Relaxed structures: Re2AgGa

In Re2AgGa, every Ag atom was replaced by Cu, Au or Hg. Each began in the structure of Re2AgGa, and the atoms and the lattice relaxed within its symmetry.

Re2AgGa (P4/mmm), unstable to distortion according to a learned potential, relaxed in PBEsol (GPAW):
{"group": "P4/mmm", "cell": {"a": 2.986, "c": 6.621}, "sites": [["Ag", "1c", 0.5, 0.5, 0], ["Ga", "1d", 0.5, 0.5, 0.5], ["Re", "2g", 0, 0, 0.2755]]}

Re2CuGa (P4/mmm), unstable to distortion according to a learned potential, relaxed in PBEsol (GPAW):
{"group": "P4/mmm", "cell": {"a": 2.961, "c": 6.151}, "sites": [["Cu", "1c", 0.5, 0.5, 0], ["Ga", "1d", 0.5, 0.5, 0.5], ["Re", "2g", 0, 0, 0.2376]]}

Re2HgGa (P4/mmm), unstable to distortion according to a learned potential, relaxed in PBEsol (GPAW):
{"group": "P4/mmm", "cell": {"a": 3.106, "c": 6.516}, "sites": [["Ga", "1d", 0.5, 0.5, 0.5], ["Hg", "1c", 0.5, 0.5, 0], ["Re", "2g", 0, 0, 0.2943]]}

Re2CuGa (P4/mmm), held on the lattice of Re2AgGa, relaxed in r2SCAN (VASP):
{"group": "P4/mmm", "cell": {"a": 2.995, "c": 6.667}, "sites": [["Cu", "1c", 0.5, 0.5, 0], ["Ga", "1d", 0.5, 0.5, 0.5], ["Re", "2g", 0, 0, 0.2226]]}

Re2CuGa (P4/mmm), held on the lattice of Re2AgGa, relaxed in PBEsol (GPAW):
{"group": "P4/mmm", "cell": {"a": 2.986, "c": 6.62}, "sites": [["Cu", "1c", 0.5, 0.5, 0], ["Ga", "1d", 0.5, 0.5, 0.5], ["Re", "2g", 0, 0, 0.223]]}
